AgNiNbO4 (P4322)

The starting structure is that of LiMnNbO4 (P4322), with Mn replaced by Ni, and Li replaced by Ag.

VASP relaxed the atoms and the lattice in PBE+U, with PBE PAW potentials (O, Ni_pv, Nb_pv, Ag), a 520 eV cutoff, Gaussian smearing of 0.05 eV, U = 6.2 eV on Ni d and 4×4×3 k-points along the computed cell's own vectors. r2SCAN was run once at that geometry, with no U, from the same starting spins. The spins are collinear and spin–orbit coupling is left out, so no moment has an orbital part. An atom's moment is the part within a sphere round it, so the atoms' moments needn't add up to the cell's. In a test, such moments on V to Ni lay typically 0.2 to 0.4 μB from measured ordered moments. In a test, a search of spin orders like the one below ended with antiparallel spins for three in four known antiferromagnets, and with parallel ones for seven in eight ferromagnets.

Computing times, on virtual CPUs of a shared Intel Xeon server
Method | k-points | Work | Runs | Total CPU time
PBE+U (VASP) | 4×4×3 | 1 cell of 28 atoms, relaxed | 4 | 3.9 h
r2SCAN (VASP) | 4×4×3 | 1 cell of 28 atoms, fixed geometry | 1 | 76 min
A total includes any relaxation, mostly from another method's geometry, and further runs for band edges, spin states, other properties or references, whose cells and meshes can differ.

The PBE+U formation energy is against the pure elements, each relaxed by the same method but with no U on Ni. It includes the fitted corrections of Wang et al. (2021) that the Materials Project uses: −0.687 eV for each O and −2.541 eV for each Ni. In a test on known compounds, such values lay typically 0.05 eV per atom from measured enthalpies, and over 0.18 in one case of ten. It doesn't show whether the crystal is stable against other compounds.

The crystal is tetragonal (P4322). Its 28-atom cell in fractional coordinates:
a, b, c = 6.343, 6.343, 8.976 Å; α, β, γ = 90°, 90°, 90°
O 0.9919 0.2861 0.7786
O 0.9919 0.7139 0.7214
O 0.2861 0.9919 0.4714
O 0.2861 0.0081 0.0286
O 0.7139 0.9919 0.5286
O 0.7139 0.0081 0.9714
O 0.0081 0.2861 0.2214
O 0.0081 0.7139 0.2786
O 0.2799 0.5045 0.5163
O 0.2799 0.4955 0.9837
O 0.5045 0.2799 0.7337
O 0.5045 0.7201 0.7663
O 0.4955 0.2799 0.2663
O 0.4955 0.7201 0.2337
O 0.7201 0.4955 0.0163
O 0.7201 0.5045 0.4837
Ni 0.5 0.2504 0.5
Ni 0.5 0.7496 0
Ni 0.2504 0.5 0.75
Ni 0.7496 0.5 0.25
Nb 0.2693 0.2693 0.125
Nb 0.2693 0.7307 0.375
Nb 0.7307 0.2693 0.875
Nb 0.7307 0.7307 0.625
Ag 0 0.2308 0.5
Ag 0 0.7692 0
Ag 0.2308 0 0.75
Ag 0.7692 0 0.25

Spin moments in μB, in the same order of atoms:
PBE+U: 0.02 0.02 0.02 0.02 0.02 0.02 0.02 0.02 0.05 0.05 0.05 0.05 0.05 0.05 0.05 0.05 1.80 1.80 1.80 1.80 0.05 0.05 0.05 0.05 0.00 0.00 0.00 0.00
r2SCAN: 0.04 0.04 0.04 0.04 0.04 0.04 0.04 0.04 0.08 0.08 0.08 0.08 0.08 0.08 0.08 0.08 1.69 1.69 1.69 1.69 0.06 0.06 0.06 0.06 0.00 0.00 0.00 0.00

Net spin moment of the 28-atom cell: PBE+U gives 8.00 μB, r2SCAN gives 8.00 μB
Formation energy: PBE+U gives −1.870 eV/atom
Volume: PBE+U gives 12.90 Å³ per atom

In PBE+U the state given has parallel spins, and a gap at the computed k-points. Its spins started with sizes of 3 μB on Ni and 0.6 μB on Nb. The crystal was first relaxed from a start with parallel spins, and two other patterns of signs were then tried at that geometry. The first state is the one given. The nearest other had antiparallel spins that cancel, and lay within 1 meV per atom of Ni of it, above or below. So small a difference leaves the true order open. The relaxation kept the symmetry of the atoms and their starting spins. Any distortions of under 0.02 Å were then averaged out.